Relaxed structures: Mo4Se7Te

One point defect at a time was put into Mo4Se7Te: Se vacancy (site 5 of 7); Mo vacancy (site 2 of 4). The perfect cell has 24 atoms. Its lattice was held, and the atoms relaxed.

A neutral Se vacancy (site 5 of 7) in Mo4Se7Te (Pm), 24-atom cell, relaxed in PBE+D3(BJ) (VASP):
23
Lattice="-5.7186 3.3049 -0.0008 5.7186 3.3049 0.0008 -0.0021 -3.3049 -12.8947" pbc="T T T"
Se -0.954 -0.008 -11.382
Se 4.764 0.008 -11.381
Se 1.911 1.652 -11.377
Mo 0.973 -0.041 -9.713
Mo -1.955 1.652 -9.726
Mo 3.815 1.652 -9.723
Mo 0.973 3.346 -9.713
Se -0.947 0.032 -8.068
Se -3.806 1.652 -8.051
Se 1.879 1.652 -8.07
Se -0.947 3.273 -8.068
Te 0.95 -0.002 -5.028
Te 0.95 3.307 -5.028
Se -1.906 1.652 -4.809
Se 3.814 1.652 -4.812
Mo -0.976 -0.001 -3.133
Mo -3.791 1.652 -3.126
Mo 1.928 1.652 -3.131
Mo -0.976 3.305 -3.133
Se -1.9 1.652 -1.454
Se -4.77 3.308 -1.49
Se 0.948 3.301 -1.489
Se -1.905 4.957 -1.454

A neutral Mo vacancy (site 2 of 4) in Mo4Se7Te (Pm), 24-atom cell, relaxed in PBE+D3(BJ) (VASP):
23
Lattice="-5.7186 3.3049 -0.0008 5.7186 3.3049 0.0008 -0.0021 -3.3049 -12.8947" pbc="T T T"
Se 1.899 -1.653 -11.39
Se -0.971 0 -11.398
Se 4.759 0 -11.384
Se 1.899 1.653 -11.39
Mo 0.937 0 -9.724
Mo -1.915 1.654 -9.724
Mo 3.803 1.651 -9.723
Mo 0.946 3.305 -9.719
Se -0.974 0 -8.057
Se 1.898 1.645 -8.053
Se -3.821 1.659 -8.054
Se -0.964 3.305 -8.052
Te 0.986 3.305 -5.01
Te 0.614 0 -4.889
Se 3.782 1.555 -4.841
Se -1.937 1.75 -4.842
Mo -3.772 1.651 -3.101
Mo 1.947 1.654 -3.101
Mo -0.915 3.305 -3.077
Se -1.778 1.537 -1.565
Se -1.778 5.073 -1.565
Se -4.698 3.305 -1.48
Se 1.003 3.305 -1.451
